Relaxed structures: K2Ba3Sr3

Films of K2Ba3Sr3 with (11-20) faces were cut to different thicknesses. Each has the bulk's composition, and bare surfaces. Indices refer to the conventional cell of the ordered crystal (R3m). On the cubic axes of the simpler crystal in which Sr and Ba aren't told apart, (11-20) is of the type {110}. The in-plane lattice was held at the bulk's, and all atoms relaxed.

The (11-20) surface of K2Ba3Sr3 (R3m), 3.5 Å film, relaxed in PBE (Quantum ESPRESSO):
8
Lattice="12.2516 0.001 0 -4.0849 11.5506 0 0 0 13" pbc="T T F"
Ba 10.29 1.389 6.5
Sr 2.03 2.932 6.5
Ba 6.058 4.382 6.5
K -1.977 5.813 6.5
Sr 2.192 7.112 6.5
Sr 6.076 8.662 6.5
Ba -2.196 10.214 6.5
K 2.026 11.477 6.5

The (11-20) surface of K2Ba3Sr3 (R3m), 7.1 Å film, relaxed in PBE (Quantum ESPRESSO):
16
Lattice="12.2516 0.001 0 -4.0849 11.5506 0 0 0 16.5396" pbc="T T F"
K -1.916 6.009 5.686
K 1.954 11.296 5.785
Sr 6.076 8.621 6.035
Sr 2.057 2.947 6.404
Ba 10.194 1.441 6.986
Ba 6.191 4.306 6.989
Ba -2.379 10.327 7.04
Sr 2.322 7.035 7.104
Sr 4.365 1.259 9.435
Ba -0.336 4.551 9.5
Ba 8.152 7.217 9.553
Ba 4.148 10.081 9.551
Sr 0.015 8.722 10.135
Sr 8.118 2.846 10.505
K 3.997 5.521 10.755
K 0.126 0.234 10.853

The (11-20) surface of K2Ba3Sr3 (R3m), 10.6 Å film, relaxed in PBE (Quantum ESPRESSO):
24
Lattice="12.2516 0.001 0 -4.0849 11.5506 0 0 0 20.0791" pbc="T T F"
K -1.988 5.81 6.228
K 2.026 11.486 6.309
Sr 6.074 8.646 6.571
Ba 10.243 1.425 6.661
Sr 2.058 2.921 6.685
Ba 6.112 4.334 6.664
Ba -2.12 10.162 6.69
Sr 2.093 7.173 6.829
K 0.009 0.063 10.04
Sr 4.179 1.378 10.04
Sr 8.141 2.855 10.04
Ba -0.115 4.445 10.04
K 4.093 5.714 10.04
Ba 8.242 7.172 10.04
Sr 0.014 8.718 10.04
Ba 4.02 10.135 10.04
Sr 2.093 7.173 13.25
Ba 10.243 1.425 13.418
Sr 2.058 2.921 13.394
Ba 6.112 4.334 13.415
Ba -2.12 10.162 13.389
Sr 6.074 8.646 13.508
K 2.026 11.486 13.77
K -1.988 5.81 13.851
